Relaxed structures: Hg3SSeTe

In Hg3SSeTe, every Hg atom was replaced by Zn or Cd. Each began in the structure of Hg3SSeTe, and the atoms and the lattice relaxed within its symmetry.

Cd3SSeTe (Imm2), held on the lattice of Hg3SSeTe, relaxed in r2SCAN (VASP):
{"group": "Imm2", "cell": {"a": 4.431, "b": 4.431, "c": 18.542}, "sites": [["Cd", "2b", 0, 0.5, 0.328], ["Cd", "2b", 0, 0.5, 0.6803], ["Cd", "2b", 0, 0.5, 0.9917], ["S", "2a", 0, 0, 0.7545], ["Se", "2a", 0, 0, 0.4095], ["Te", "2a", 0, 0, 0.086]]}

Cd3SSeTe (Imm2), held on the lattice of Hg3SSeTe, relaxed in PBEsol (VASP):
{"group": "Imm2", "cell": {"a": 4.39, "b": 4.39, "c": 18.417}, "sites": [["Cd", "2b", 0, 0.5, 0.3279], ["Cd", "2b", 0, 0.5, 0.6802], ["Cd", "2b", 0, 0.5, 0.9919], ["S", "2a", 0, 0, 0.7544], ["Se", "2a", 0, 0, 0.4096], ["Te", "2a", 0, 0, 0.086]]}
